Crystal record: Hf2PdPtGeSi (Pmm2)

Hf2PdPtGeSi was modelled from Ti2Pt2GeSi (P-4m2; itself made from TiPtGe by substitution) by making a 1 + 1 superlattice of Pt and Pd (001) planes, then replacing Ti by Hf.

How was it computed?
VASP relaxed the cell in PBE, with PBE PAW potentials (Si, Ge_d, Pd, Hf_pv, Pt), a 500 eV cutoff, Gaussian smearing of 0.02 eV. That geometry also served for G0W0@PBE (VASP). A copy was also relaxed with the machine-learned potential PET-OMat-S.

Computing times, on virtual CPUs of a shared server
Method | k-points | One run
PBE (VASP) | 7×7×5 | not given
GLLB-SC (GPAW) | 7×7×5 | 1.9 min on 2 CPUs
PBE0 (VASP) | 4×4×3 | not given
G0W0@PBE (VASP) | 3×3×2 | not given
PET-OMat-S | n/a | under 1 s on 1 CPU
One run is the wall time to compute the 6-atom cell from scratch, at fixed geometry with those k-points, plus any analysis of its bands, orbitals and charges, which differs between methods.

The G0W0@PBE k-mesh misses a band edge, which was reached by a step of 0.29 eV along the PBE bands. Spin-orbit coupling is left out of the properties listed below, though the crystal holds Pt.

Where are the atoms?
Orthorhombic, Pmm2 (No. 25), with a = 4.318 Å, b = 4.330 Å, c = 6.118 Å
Si 1a (0, 0, 0.500)
Hf 1a (0, 0, 0.998), 1d (1/2, 1/2, 0.502)
Ge 1d (1/2, 1/2, 0.998)
Pd 1b (0, 1/2, 0.745)
Pt 1c (1/2, 0, 0.256)

What is known of its stability?
At 0 K, PET-OMat-S finds no imaginary vibration in a supercell of 48 atoms.

What does the calculation predict?
Band gap (eV): PBE gives 0.69, G0W0@PBE gives 1.02
Formation energy (eV/atom): PBE gives −0.858, PET-OMat-S gives −0.855
Volume per atom (Å³): PBE gives 19.07, PET-OMat-S gives 19.08
Bulk modulus (GPa): PET-OMat-S gives 147
Harmonic-mean electron mass (m_e): PBE gives 0.719

In PBE the gap is indirect; the valence edge is mainly Hf d; the conduction edge is mainly Pd d and Hf d. The hybrid PBE0 in the program VASP disagrees on the band gap, giving 1.63 eV.